Relaxed structures: B2S2Te

Hydrostatic pressure was applied to B2S2Te. The atoms and the lattice relaxed at each pressure.

B2S2Te (I41md), relaxed in PBEsol (GPAW):
{"group": "I4_1md", "cell": {"a": 6.164, "c": 8.617}, "sites": [["B", "8b", 0, 0.2131, 0.1621], ["S", "8b", 0, 0.2671, 0.3823], ["Te", "4a", 0, 0, 0.7528]]}

B2S2Te (I41md), at 1.5 GPa, relaxed in PBE (VASP):
{"group": "I4_1md", "cell": {"a": 6.208, "c": 8.67}, "sites": [["B", "8b", 0, 0.2127, 0.1622], ["S", "8b", 0, 0.2686, 0.3817], ["Te", "4a", 0, 0, 0.7537]]}

B2S2Te (I41md), at 1.5 GPa, relaxed in PBEsol (GPAW):
{"group": "I4_1md", "cell": {"a": 6.123, "c": 8.56}, "sites": [["B", "8b", 0, 0.2132, 0.1622], ["S", "8b", 0, 0.2659, 0.383], ["Te", "4a", 0, 0, 0.7512]]}

B2S2Te (I41md), at 3 GPa, relaxed in PBE (VASP):
{"group": "I4_1md", "cell": {"a": 6.168, "c": 8.612}, "sites": [["B", "8b", 0, 0.2127, 0.1623], ["S", "8b", 0, 0.2674, 0.3824], ["Te", "4a", 0, 0, 0.7522]]}

B2S2Te (I41md), at 3 GPa, relaxed in PBEsol (GPAW):
{"group": "I4_1md", "cell": {"a": 6.086, "c": 8.508}, "sites": [["B", "8b", 0, 0.2133, 0.1623], ["S", "8b", 0, 0.2647, 0.3836], ["Te", "4a", 0, 0, 0.7498]]}

B2S2Te (I41md), at 4.5 GPa, relaxed in PBE (VASP):
{"group": "I4_1md", "cell": {"a": 6.13, "c": 8.56}, "sites": [["B", "8b", 0, 0.2128, 0.1624], ["S", "8b", 0, 0.2663, 0.383], ["Te", "4a", 0, 0, 0.7508]]}

B2S2Te (I41md), at 4.5 GPa, relaxed in PBEsol (GPAW):
{"group": "I4_1md", "cell": {"a": 6.051, "c": 8.462}, "sites": [["B", "8b", 0, 0.2134, 0.1624], ["S", "8b", 0, 0.2636, 0.3842], ["Te", "4a", 0, 0, 0.7485]]}
